Cubic Au2MnSn from first principles

Au2MnSn was built from Cu2NiSn (Fm-3m) by replacing Cu by Au, then replacing Ni by Pd, then replacing Pd by Mn.

How was it computed?
Structure relaxed by PBEsol in the program VASP. Relaxed separately: the machine-learned potential SevenNet-0.

Computing times, on virtual CPUs of a shared Intel Xeon server
Method | k-points | One run
PBEsol (VASP) | 10×10×10 | 88 s on 1 CPU
SevenNet-0 | n/a | under 1 s on 1 CPU
One run is the wall time to compute the 4-atom cell from scratch, at fixed geometry with those k-points, plus any analysis of its bands, orbitals and charges, which differs between methods.

The formation energy's elemental references include antiferromagnetic fcc Mn. The Fermi velocity is from interpolated bands, which at times puts it 10 to 20% too low. The density of states is a broadened average over interpolated bands, and can be 20% or more from the value at the Fermi level itself. Bulk Au2MnSn was computed with parallel spins. At its relaxed geometry under PBEsol, the lower of two antiparallel starts ends about 55 meV per magnetic atom higher, and no other order was tried.

Where are the atoms?
The crystal is cubic, Fm-3m (No. 225), with a = 6.596 Å. Its sites are Mn 4b (0, 0, 1/2); Au 8c (1/4, 1/4, 1/4); Sn 4a (0, 0, 0).

What does the calculation predict?
Formation energy (eV/atom): PBEsol gives −0.001, SevenNet-0 gives −0.017
Spin moment per atom (μB): PBEsol gives 1.04
Volume per atom (Å³): PBEsol gives 17.93, SevenNet-0 gives 19.07
Density of states at E_F (states/eV per atom): PBEsol gives 0.31
Mean Fermi velocity (10⁵ m/s): PBEsol gives 7.8

It has no band gap in PBEsol.

What is known of its stability?
At 0 K, SevenNet-0 finds almost no stiffness against one strain.